Relaxed structures: ZrSnS3Se

One point defect at a time was put into ZrSnS3Se: Se vacancy; S-on-Se antisite; Sn vacancy. The perfect cell has 24 atoms. Its lattice was held, and the atoms relaxed.

ZrSnS3Se (Imm2), relaxed in r2SCAN:
{"group": "Imm2", "cell": {"a": 7.405, "b": 7.516, "c": 10.654}, "sites": [["S", "4c", 0.2406, 0, 0.128], ["S", "4d", 0, 0.2395, 0.3668], ["S", "4d", 0, 0.2655, 0.8764], ["Se", "4c", 0.2441, 0, 0.6321], ["Sn", "4c", 0.2453, 0, 0.3782], ["Zr", "4d", 0, 0.2419, 0.1184]]}

ZrSnS3Se (Imm2), relaxed in PBEsol:
{"group": "Imm2", "cell": {"a": 7.341, "b": 7.385, "c": 10.53}, "sites": [["S", "4c", 0.242, 0, 0.1269], ["S", "4d", 0, 0.2455, 0.3663], ["S", "4d", 0, 0.2607, 0.8739], ["Se", "4c", 0.2416, 0, 0.6378], ["Sn", "4c", 0.2436, 0, 0.3801], ["Zr", "4d", 0, 0.2415, 0.1151]]}

A neutral Se vacancy in ZrSnS3Se (Imm2), 24-atom cell, relaxed in r2SCAN:
23
Lattice="0 7.4054 0 7.5157 0 0 0 0 -10.6542" pbc="T T T"
Sn 3.758 5.436 -9.541
S 1.924 7.295 -9.419
S 5.591 7.295 -9.419
Sn 3.758 1.799 -9.31
S 1.828 3.631 -9.116
S 5.688 3.631 -9.116
Zr 2.078 3.96 -6.66
Zr 5.438 3.96 -6.66
Se 0 5.622 -6.694
S 3.758 2.082 -6.644
S 3.758 5.697 -6.593
S 1.734 3.597 -4.158
S 5.782 3.597 -4.158
Sn 0 5.573 -3.987
S 1.793 0.047 -3.915
S 5.723 0.047 -3.915
Sn 0 1.815 -3.645
Se 3.758 5.451 -1.546
Se 3.758 1.856 -1.387
S 0 5.576 -1.427
Zr 1.857 7.359 -1.27
Zr 5.659 7.359 -1.27
S 0 1.796 -1.204

A neutral Se vacancy in ZrSnS3Se (Imm2), 24-atom cell, relaxed in PBEsol:
23
Lattice="0 7.341 0 7.3848 0 0 0 0 -10.5298" pbc="T T T"
Sn 3.692 5.358 -9.436
S 1.866 7.22 -9.288
S 5.519 7.22 -9.288
Sn 3.692 1.776 -9.211
S 1.742 3.576 -9.021
S 5.642 3.576 -9.021
Se 0 5.621 -6.653
S 3.692 2.07 -6.561
Zr 2.029 3.94 -6.583
Zr 5.356 3.94 -6.583
S 3.692 5.679 -6.523
S 1.743 3.572 -4.103
S 5.642 3.572 -4.103
S 1.806 0.041 -3.865
S 5.579 0.041 -3.865
Sn 0 5.525 -3.941
Sn 0 1.793 -3.601
Se 3.692 5.384 -1.571
Se 3.692 1.864 -1.405
S 0 5.511 -1.379
S 0 1.792 -1.154
Zr 1.821 7.293 -1.245
Zr 5.564 7.293 -1.245

A neutral S-on-Se antisite in ZrSnS3Se (Imm2), 24-atom cell, relaxed in r2SCAN:
24
Lattice="0 7.4054 0 7.5157 0 0 0 0 -10.6542" pbc="T T T"
Sn 3.758 1.894 -9.415
S 1.989 0.018 -9.34
S 5.526 0.018 -9.34
Sn 3.758 5.549 -9.26
S 1.959 3.707 -9.246
S 5.557 3.707 -9.246
Se 0 5.584 -6.787
S 3.758 1.884 -6.725
S 0 1.917 -6.581
Zr 1.912 3.621 -6.621
Zr 5.604 3.621 -6.621
S 3.758 5.438 -6.648
Sn 0 5.619 -4.11
S 1.767 3.733 -4.024
S 5.749 3.733 -4.024
S 1.789 0.037 -3.922
S 5.727 0.037 -3.922
Sn 0 1.87 -3.942
Se 3.758 1.874 -1.448
Se 3.758 5.491 -1.352
S 0 5.611 -1.409
S 0 1.768 -1.314
Zr 1.822 7.364 -1.276
Zr 5.694 7.364 -1.276

A neutral S-on-Se antisite in ZrSnS3Se (Imm2), 24-atom cell, relaxed in PBEsol:
24
Lattice="0 7.341 0 7.3848 0 0 0 0 -10.5298" pbc="T T T"
Sn 3.692 1.931 -9.407
S 1.923 0.055 -9.217
S 5.462 0.055 -9.217
S 1.891 3.715 -9.139
S 5.494 3.715 -9.139
Sn 3.692 5.544 -9.058
Se 0 5.515 -6.825
S 3.692 1.828 -6.692
S 0 1.854 -6.486
Zr 1.876 3.533 -6.531
Zr 5.509 3.533 -6.531
S 3.692 5.377 -6.474
Sn 0 5.62 -4.161
S 1.769 3.737 -3.967
S 5.616 3.737 -3.967
S 1.793 0.071 -3.87
S 5.591 0.071 -3.87
Sn 0 1.891 -3.799
Se 3.692 1.841 -1.551
S 0 5.522 -1.439
Se 3.692 5.389 -1.326
S 0 1.734 -1.202
Zr 1.795 7.242 -1.245
Zr 5.59 7.242 -1.245

A neutral Sn vacancy in ZrSnS3Se (Imm2), 24-atom cell, relaxed in r2SCAN:
23
Lattice="0 7.4054 0 7.5157 0 0 0 0 -10.6542" pbc="T T T"
Se 3.758 1.446 -9.951
S 2.069 0.007 -9.457
S 5.447 0.007 -9.457
S 1.835 3.746 -9.362
S 5.681 3.746 -9.362
Sn 3.758 5.269 -9.428
S 3.758 5.532 -6.852
Se 0 5.653 -6.899
Se 0 1.814 -6.814
Zr 1.993 3.667 -6.846
Zr 5.523 3.667 -6.846
S 3.758 2.03 -6.482
Sn 0 5.652 -4.351
Sn 0 1.956 -4.165
S 1.743 3.822 -4.13
S 5.772 3.822 -4.13
S 1.794 0.1 -3.914
S 5.722 0.1 -3.914
Se 3.758 5.573 -1.525
S 0 1.733 -1.392
Zr 1.716 7.302 -1.336
Zr 5.8 7.302 -1.336
S 0 5.614 -1.177

A neutral Sn vacancy in ZrSnS3Se (Imm2), 24-atom cell, relaxed in PBEsol:
23
Lattice="0 7.341 0 7.3848 0 0 0 0 -10.5298" pbc="T T T"
Se 3.692 1.498 -9.696
Sn 3.692 5.217 -9.415
S 1.832 3.575 -9.289
S 5.553 3.575 -9.289
S 1.98 7.293 -9.313
S 5.405 7.293 -9.313
Se 0 1.762 -6.837
S 3.692 5.47 -6.827
Se 0 5.601 -6.818
Zr 1.953 3.636 -6.741
Zr 5.431 3.636 -6.741
S 3.692 2.005 -6.274
Sn 0 1.926 -4.172
Sn 0 5.621 -4.228
S 1.752 3.794 -4.088
S 5.633 3.794 -4.088
S 1.81 0.116 -3.871
S 5.575 0.116 -3.871
Se 3.692 5.582 -1.619
S 0 1.786 -1.4
Zr 1.699 7.323 -1.279
Zr 5.686 7.323 -1.279
S 0 5.61 -1.171
